Relaxed structures: Ca

In pure Ca, every Ca atom was replaced by Mg, Sr or La. Each began in the structure of Ca, and the atoms and the lattice relaxed within its symmetry.

Ca (I4/mmm), unstable to distortion according to a learned potential, relaxed in PBEsol (VASP):
{"group": "I4/mmm", "cell": {"a": 4.426, "c": 4.125}, "sites": [["Ca", "2b", 0, 0, 0.5]]}

Ca (I4/mmm), unstable to distortion according to a learned potential, relaxed in r2SCAN+rVV10 (VASP):
{"group": "I4/mmm", "cell": {"a": 4.51, "c": 4.228}, "sites": [["Ca", "2b", 0, 0, 0.5]]}

Mg (I4/mmm), unstable to distortion according to a learned potential, relaxed in PBEsol (VASP):
{"group": "I4/mmm", "cell": {"a": 3.663, "c": 3.35}, "sites": [["Mg", "2b", 0, 0, 0.5]]}

Mg (I4/mmm), unstable to distortion according to a learned potential, relaxed in PBEsol+D3 (GPAW):
{"group": "I4/mmm", "cell": {"a": 3.641, "c": 3.326}, "sites": [["Mg", "2b", 0, 0, 0.5]]}

Mg (I4/mmm), unstable to distortion according to a learned potential, relaxed in r2SCAN+rVV10 (VASP):
{"group": "I4/mmm", "cell": {"a": 3.649, "c": 3.348}, "sites": [["Mg", "2b", 0, 0, 0.5]]}

Mg (I4/mmm), unstable to distortion according to a learned potential, relaxed in WC (SIESTA):
{"group": "I4/mmm", "cell": {"a": 3.668, "c": 3.344}, "sites": [["Mg", "2b", 0, 0, 0.5]]}

Sr (Im-3m), relaxed in PBEsol+D3 (GPAW):
{"group": "Im-3m", "cell": {"a": 4.67}, "sites": [["Sr", "2a", 0, 0, 0]]}

Sr (Im-3m), relaxed in r2SCAN+rVV10 (VASP):
{"group": "Im-3m", "cell": {"a": 4.772}, "sites": [["Sr", "2a", 0, 0, 0]]}

Sr (Im-3m), relaxed in WC (SIESTA):
{"group": "Im-3m", "cell": {"a": 4.613}, "sites": [["Sr", "2a", 0, 0, 0]]}

La (I4/mmm), unstable to distortion according to a learned potential, relaxed in PBEsol (VASP):
{"group": "I4/mmm", "cell": {"a": 4.327, "c": 3.628}, "sites": [["La", "2b", 0, 0, 0.5]]}

La (I4/mmm), unstable to distortion according to a learned potential, relaxed in PBEsol+D3 (GPAW):
{"group": "I4/mmm", "cell": {"a": 4.258, "c": 3.509}, "sites": [["La", "2b", 0, 0, 0.5]]}

La (I4/mmm), unstable to distortion according to a learned potential, relaxed in r2SCAN+rVV10 (VASP):
{"group": "I4/mmm", "cell": {"a": 4.412, "c": 3.726}, "sites": [["La", "2b", 0, 0, 0.5]]}

La (I4/mmm), unstable to distortion according to a learned potential, relaxed in WC (SIESTA):
{"group": "I4/mmm", "cell": {"a": 4.332, "c": 3.685}, "sites": [["La", "2b", 0, 0, 0.5]]}
